Relaxed structures: SrAuAs

One point defect at a time was put into SrAuAs: Au-on-As antisite; As-on-Au antisite. The perfect cell has 24 atoms. Its lattice was held, and the atoms relaxed.

A neutral Au-on-As antisite in SrAuAs (P-6m2), 24-atom cell, relaxed in r2SCAN (VASP):
{"group": "P-6m2", "cell": {"a": 8.902, "c": 8.752}, "sites": [["As", "1a", 0, 0, 0], ["As", "3j", 0.5001, 0.0003, 0], ["As", "3k", 0.5017, 0.0034, 0.5], ["Au", "1b", 0, 0, 0.5], ["Au", "1e", "2/3", "1/3", 0], ["Au", "1f", "2/3", "1/3", 0.5], ["Au", "3j", 0.166, 0.3319, 0], ["Au", "3k", 0.1758, 0.3516, 0.5], ["Sr", "2h", "1/3", "2/3", 0.2439], ["Sr", "6n", 0.3364, 0.1682, 0.2525]]}

A neutral Au-on-As antisite in SrAuAs (P-6m2), 24-atom cell, relaxed in PBEsol (VASP):
{"group": "P-6m2", "cell": {"a": 8.817, "c": 8.692}, "sites": [["As", "1e", "2/3", "1/3", 0], ["As", "3j", 0.1665, 0.3331, 0], ["As", "3k", 0.1649, 0.3297, 0.5], ["Au", "1a", 0, 0, 0], ["Au", "1b", 0, 0, 0.5], ["Au", "1f", "2/3", "1/3", 0.5], ["Au", "3j", 0.5007, 0.0013, 0], ["Au", "3k", 0.0181, 0.509, 0.5], ["Sr", "2h", "1/3", "2/3", 0.2443], ["Sr", "6n", 0.3306, 0.1653, 0.2531]]}

A neutral As-on-Au antisite in SrAuAs (P-6m2), 24-atom cell, relaxed in r2SCAN (VASP):
{"group": "P-6m2", "cell": {"a": 8.902, "c": 8.752}, "sites": [["As", "1a", 0, 0, 0], ["As", "1b", 0, 0, 0.5], ["As", "1f", "2/3", "1/3", 0.5], ["As", "3j", 0.5002, 0.0005, 0], ["As", "3k", 0.0189, 0.5094, 0.5], ["Au", "1e", "2/3", "1/3", 0], ["Au", "3j", 0.1656, 0.3312, 0], ["Au", "3k", 0.1641, 0.3281, 0.5], ["Sr", "2h", "1/3", "2/3", 0.2431], ["Sr", "6n", 0.3402, 0.1701, 0.2501]]}

A neutral As-on-Au antisite in SrAuAs (P-6m2), 24-atom cell, relaxed in PBEsol (VASP):
{"group": "P-6m2", "cell": {"a": 8.817, "c": 8.692}, "sites": [["As", "1a", 0, 0, 0], ["As", "1b", 0, 0, 0.5], ["As", "1d", "1/3", "2/3", 0.5], ["As", "3j", 0.0005, 0.5003, 0], ["As", "3k", 0.5086, 0.0172, 0.5], ["Au", "1c", "1/3", "2/3", 0], ["Au", "3j", 0.3315, 0.1658, 0], ["Au", "3k", 0.3286, 0.1643, 0.5], ["Sr", "2i", "2/3", "1/3", 0.2444], ["Sr", "6n", 0.1697, 0.3395, 0.2509]]}
